Relaxed structures: Sr2Bi2O5

In Sr2Bi2O5, one Bi atom in 8 (site 2 of 2) was replaced by Zn or Ge. All runs used one cell of 36 atoms, in which the atoms and the lattice relaxed.

Sr2Bi2O5 (P21/m), relaxed in HSE06:
{"group": "P2_1/m", "cell": {"a": 7.526, "b": 6.167, "c": 7.677, "beta": 104.35}, "sites": [["Bi", "2e", 0.3612, 0.75, 0.472], ["Bi", "2e", 0.3771, 0.75, 0.965], ["O", "2e", 0.4743, 0.75, 0.2468], ["O", "4f", 0.1702, 0.5113, 0.4092], ["O", "4f", 0.1845, 0.5113, 0.9269], ["Sr", "2e", 0.105, 0.25, 0.1496], ["Sr", "2e", 0.1316, 0.25, 0.6577]]}

Sr2Bi2O5 (P21/m), relaxed in PBEsol:
{"group": "P2_1/m", "cell": {"a": 7.365, "b": 6.149, "c": 7.618, "beta": 104.6}, "sites": [["Bi", "2e", 0.3695, 0.75, 0.4767], ["Bi", "2e", 0.3863, 0.75, 0.9634], ["O", "2e", 0.4909, 0.75, 0.2505], ["O", "4f", 0.172, 0.5085, 0.4093], ["O", "4f", 0.1869, 0.5085, 0.9279], ["Sr", "2e", 0.1042, 0.25, 0.1493], ["Sr", "2e", 0.1318, 0.25, 0.6575]]}

Sr2Bi2O5 (P21/m), relaxed in PBE0:
{"group": "P2_1/m", "cell": {"a": 7.515, "b": 6.167, "c": 7.672, "beta": 104.36}, "sites": [["Bi", "2e", 0.3619, 0.75, 0.4719], ["Bi", "2e", 0.3776, 0.75, 0.9645], ["O", "2e", 0.475, 0.75, 0.2465], ["O", "4f", 0.1705, 0.5113, 0.4092], ["O", "4f", 0.1848, 0.5113, 0.927], ["Sr", "2e", 0.1051, 0.25, 0.1495], ["Sr", "2e", 0.1314, 0.25, 0.6577]]}

Zn substituting for Bi (site 2 of 2) in Sr2Bi2O5 (P21/m), 1 in 8, spin-polarized, relaxed in HSE06:
36
Lattice="-5.5351 0 -7.4241 7.4946 6.1258 -0.0023 7.4946 -6.1258 -0.0023" pbc="T T T"
Bi -1.062 -1.531 -7.141
Bi 6.59 -1.531 -7.071
O 0.349 -2.999 -6.966
O 0.349 -0.064 -6.966
O 7.986 -0.068 -6.879
O 0.492 3.131 -6.877
Sr 2.389 -1.531 -6.381
Sr 2.52 4.594 -6.3
O 5.06 -4.561 -5.65
O 5.06 1.498 -5.65
Sr 7.797 1.503 -4.922
Sr 0.302 1.56 -4.92
O 2.398 -3.12 -4.464
O 2.398 0.057 -4.464
O 10.019 0.092 -4.367
O 2.525 2.971 -4.365
Bi 3.8 -4.496 -3.961
Bi 3.8 1.433 -3.961
Bi 5.654 4.594 -3.469
O 7.035 -2.879 -3.123
O 7.035 -0.184 -3.123
O -0.508 -0.041 -3.063
O 6.987 3.104 -3.065
Zn 5.839 -1.531 -2.696
Sr 1.674 -1.531 -2.578
Sr 9.235 -1.531 -2.578
O 4.225 -1.531 -1.802
O 4.429 4.594 -1.747
Sr 6.992 -4.616 -1.121
Sr 6.992 1.554 -1.121
O 8.98 -3.125 -0.582
O 1.532 0.072 -0.564
O 8.98 0.062 -0.582
O 9.026 2.991 -0.566
Bi 10.393 1.503 -0.318
Bi 2.898 1.56 -0.315

Zn substituting for Bi (site 2 of 2) in Sr2Bi2O5 (P21/m), 1 in 8, spin-polarized, relaxed in PBEsol:
36
Lattice="-5.3927 0 -7.3324 7.3261 6.1098 -0.0204 7.3261 -6.1098 -0.0204" pbc="T T T"
Bi -1.097 -1.527 -7.071
Bi 6.401 -1.527 -6.973
O 0.329 -3.009 -6.894
O 0.329 -0.046 -6.894
O 7.825 -0.058 -6.819
O 0.499 3.113 -6.798
Sr 2.333 -1.527 -6.325
Sr 2.493 4.582 -6.239
O 5.068 -4.546 -5.591
O 5.068 1.491 -5.591
Sr 7.628 1.496 -4.869
Sr 0.302 1.559 -4.849
O 2.352 -3.095 -4.425
O 2.352 0.04 -4.425
O 9.848 0.075 -4.328
O 2.522 2.98 -4.307
Bi 3.785 -4.455 -3.899
Bi 3.785 1.4 -3.899
Bi 5.451 4.582 -3.477
O 6.831 -2.955 -3.091
O 6.831 -0.1 -3.091
O 6.808 3.09 -3.053
O -0.518 -0.035 -3.032
Zn 5.746 -1.527 -2.7
Sr 1.609 -1.527 -2.576
Sr 8.999 -1.527 -2.578
O 4.1 -1.527 -1.858
O 11.541 -1.527 -1.759
Sr 6.834 -4.596 -1.136
Sr 6.834 1.541 -1.136
O 8.787 -3.099 -0.592
O 8.787 0.044 -0.592
O 1.534 0.053 -0.572
O 8.861 3.002 -0.592
Bi 10.232 1.485 -0.366
Bi 2.906 1.57 -0.346

Zn substituting for Bi (site 2 of 2) in Sr2Bi2O5 (P21/m), 1 in 8, spin-polarized, relaxed in r2SCAN:
36
Lattice="-5.4563 0 -7.3912 7.4046 6.1415 -0.0148 7.4046 -6.1415 -0.0148" pbc="T T T"
Bi -1.079 -1.535 -7.108
Bi 6.483 -1.535 -7.021
O 0.342 -3.011 -6.944
O 0.342 -0.06 -6.944
O 7.897 -0.067 -6.864
O 0.492 3.138 -6.85
Sr 2.378 -1.535 -6.368
Sr 2.516 4.606 -6.282
O 5.071 -4.578 -5.643
O 5.071 1.508 -5.643
Sr 7.708 1.511 -4.914
Sr 0.303 1.56 -4.899
O 2.384 -3.121 -4.457
O 2.384 0.05 -4.457
O 9.933 0.092 -4.358
O 2.528 2.979 -4.343
Bi 3.805 -4.49 -3.941
Bi 3.805 1.419 -3.941
Bi 5.537 4.606 -3.476
O 6.915 -2.915 -3.122
O 6.915 -0.156 -3.122
O -0.518 -0.041 -3.056
O 6.887 3.112 -3.07
Zn 5.783 -1.535 -2.697
Sr 1.641 -1.535 -2.585
Sr 9.123 -1.535 -2.587
O 4.162 -1.535 -1.827
O 4.313 4.606 -1.733
Sr 6.897 -4.627 -1.134
Sr 6.897 1.556 -1.134
O 8.879 -3.13 -0.597
O 1.531 0.066 -0.572
O 8.879 0.059 -0.597
O 8.936 3.005 -0.587
Bi 10.31 1.502 -0.358
Bi 2.906 1.569 -0.343

Zn substituting for Bi (site 2 of 2) in Sr2Bi2O5 (P21/m), 1 in 8, spin-polarized, relaxed in PBE0:
36
Lattice="-5.5297 0 -7.4212 7.486 6.1241 -0.0014 7.486 -6.1241 -0.0014" pbc="T T T"
Bi -1.067 -1.531 -7.135
Bi 6.579 -1.531 -7.063
O 0.345 -2.998 -6.963
O 0.345 -0.064 -6.963
O 7.976 -0.068 -6.874
O 0.49 3.13 -6.872
Sr 2.386 -1.531 -6.379
Sr 2.518 4.593 -6.297
O 5.058 -4.561 -5.648
O 5.058 1.499 -5.648
Sr 7.787 1.504 -4.919
Sr 0.301 1.558 -4.917
O 2.396 -3.119 -4.463
O 2.396 0.057 -4.463
O 10.01 0.092 -4.364
O 2.524 2.97 -4.363
Bi 3.799 -4.493 -3.96
Bi 3.799 1.431 -3.96
Bi 5.644 4.593 -3.465
O 7.025 -2.876 -3.122
O 7.025 -0.186 -3.122
O -0.51 -0.041 -3.061
O 6.976 3.103 -3.062
Zn 5.829 -1.531 -2.69
Sr 1.671 -1.531 -2.578
Sr 9.226 -1.531 -2.576
O 4.215 -1.531 -1.799
O 4.42 4.593 -1.743
Sr 6.984 -4.615 -1.119
Sr 6.984 1.553 -1.119
O 8.971 -3.124 -0.581
O 1.532 0.072 -0.564
O 8.971 0.062 -0.581
O 9.018 2.99 -0.566
Bi 10.384 1.502 -0.319
Bi 2.898 1.56 -0.317

Ge substituting for Bi (site 2 of 2) in Sr2Bi2O5 (P21/m), 1 in 8, spin-polarized, relaxed in HSE06:
36
Lattice="-5.5846 0 -7.4692 7.4659 6.1503 0.0679 7.4659 -6.1503 0.0679" pbc="T T T"
Bi -1.016 -1.538 -7.229
Bi 6.449 -1.538 -6.998
O 0.34 -3.008 -6.885
O 0.34 -0.067 -6.885
O 7.845 -0.074 -6.776
O 0.379 3.149 -6.844
Sr 2.377 -1.538 -6.303
Sr 2.416 4.613 -6.274
O 4.97 -4.63 -5.594
O 4.97 1.555 -5.594
Sr 0.223 1.56 -4.874
Sr 7.689 1.515 -4.806
O 2.328 -3.145 -4.405
O 2.328 0.07 -4.405
O 9.878 0.082 -4.267
O 2.412 2.993 -4.335
Bi 3.708 -4.546 -3.911
Bi 3.708 1.471 -3.911
Bi 5.594 4.613 -3.418
Ge 5.868 -1.538 -3.109
O 6.901 -2.947 -2.951
O -0.546 -0.061 -3.039
O 6.901 -0.128 -2.951
O 6.92 3.136 -2.971
Sr 1.589 -1.538 -2.576
Sr 9.152 -1.538 -2.457
O 4.522 -1.538 -1.902
O 4.357 4.613 -1.714
Sr 6.951 -4.632 -1.037
Sr 6.951 1.557 -1.037
O 1.537 0.059 -0.571
O 8.968 -3.153 -0.485
O 8.968 0.078 -0.485
O 9.003 3.017 -0.503
Bi 2.9 1.545 -0.284
Bi 10.366 1.53 -0.216

Ge substituting for Bi (site 2 of 2) in Sr2Bi2O5 (P21/m), 1 in 8, spin-polarized, relaxed in PBEsol:
36
Lattice="-5.4328 0 -7.3742 7.3064 6.1298 0.0347 7.3064 -6.1298 0.0347" pbc="T T T"
Bi -1.047 -1.532 -7.151
Bi 6.292 -1.532 -6.926
O 0.335 -3.017 -6.837
O 0.335 -0.048 -6.837
O 0.407 3.126 -6.776
O 7.714 -0.061 -6.741
Sr 2.337 -1.532 -6.261
Sr 2.409 4.597 -6.217
O 4.997 -4.611 -5.54
O 4.997 1.547 -5.54
Sr 7.553 1.515 -4.791
Sr 0.246 1.55 -4.826
O 2.297 -3.12 -4.381
O 2.297 0.055 -4.381
O 9.714 0.067 -4.255
O 2.408 2.997 -4.289
Bi 3.702 -4.512 -3.856
Bi 3.702 1.447 -3.856
Bi 5.435 4.597 -3.44
Ge 5.691 -1.532 -3.141
O 6.734 -2.95 -2.96
O 6.734 -0.115 -2.96
O -0.533 -0.044 -3.011
O 6.774 3.109 -2.976
Sr 1.582 -1.532 -2.562
Sr 8.956 -1.532 -2.473
O 4.305 -1.532 -1.952
O 11.485 -1.532 -1.687
Sr 6.812 -4.624 -1.056
Sr 6.812 1.559 -1.056
O 1.538 0.041 -0.568
O 8.778 -3.128 -0.516
O 8.778 0.063 -0.516
O 8.844 3.024 -0.534
Bi 10.216 1.511 -0.274
Bi 2.91 1.554 -0.309

Ge substituting for Bi (site 2 of 2) in Sr2Bi2O5 (P21/m), 1 in 8, spin-polarized, relaxed in r2SCAN:
36
Lattice="-5.4953 0 -7.4376 7.3714 6.1675 0.0491 7.3714 -6.1675 0.0491" pbc="T T T"
Bi -1.037 -1.542 -7.198
Bi 6.349 -1.542 -6.976
O 0.335 -3.021 -6.877
O 0.335 -0.062 -6.877
O 7.76 -0.072 -6.778
O 0.389 3.156 -6.827
Sr 2.366 -1.542 -6.297
Sr 2.419 4.626 -6.262
O 4.984 -4.646 -5.586
O 4.984 1.563 -5.586
Sr 0.23 1.563 -4.862
Sr 7.602 1.521 -4.813
O 2.32 -3.151 -4.407
O 2.32 0.067 -4.407
O 9.78 0.08 -4.275
O 2.408 3.004 -4.324
Bi 3.71 -4.552 -3.894
Bi 3.71 1.468 -3.894
Bi 5.501 4.626 -3.439
Ge 5.751 -1.542 -3.132
O 6.787 -2.955 -2.962
O -0.537 -0.056 -3.031
O 6.787 -0.129 -2.962
O 6.834 3.14 -2.982
Sr 1.601 -1.542 -2.574
Sr 9.033 -1.542 -2.475
O 4.391 -1.542 -1.928
O 4.254 4.626 -1.72
Sr 6.859 -4.648 -1.053
Sr 6.859 1.564 -1.053
O 1.541 0.055 -0.571
O 8.861 -3.159 -0.506
O 8.861 0.075 -0.506
O 8.913 3.029 -0.522
Bi 10.282 1.527 -0.254
Bi 2.911 1.557 -0.303

Ge substituting for Bi (site 2 of 2) in Sr2Bi2O5 (P21/m), 1 in 8, spin-polarized, relaxed in PBE0:
36
Lattice="-5.5751 0 -7.4639 7.4549 6.1495 0.0665 7.4549 -6.1495 0.0665" pbc="T T T"
Bi -1.018 -1.537 -7.223
Bi 6.439 -1.537 -6.992
O 0.337 -3.008 -6.882
O 0.337 -0.067 -6.882
O 7.835 -0.074 -6.773
O 0.38 3.149 -6.839
Sr 2.374 -1.537 -6.3
Sr 2.417 4.612 -6.27
O 4.968 -4.629 -5.593
O 4.968 1.554 -5.593
Sr 0.224 1.559 -4.871
Sr 7.678 1.516 -4.805
O 2.327 -3.145 -4.404
O 2.327 0.07 -4.404
O 9.868 0.082 -4.266
O 2.413 2.992 -4.332
Bi 3.708 -4.544 -3.909
Bi 3.708 1.469 -3.909
Bi 5.582 4.612 -3.417
Ge 5.855 -1.537 -3.109
O 6.888 -2.947 -2.951
O -0.547 -0.061 -3.037
O 6.888 -0.128 -2.951
O 6.908 3.136 -2.971
Sr 1.588 -1.537 -2.575
Sr 9.138 -1.537 -2.457
O 4.51 -1.537 -1.902
O 4.348 4.612 -1.711
Sr 6.94 -4.632 -1.038
Sr 6.94 1.557 -1.038
O 1.537 0.059 -0.571
O 8.955 -3.153 -0.486
O 8.955 0.078 -0.486
O 8.992 3.016 -0.504
Bi 2.9 1.545 -0.286
Bi 10.355 1.529 -0.219
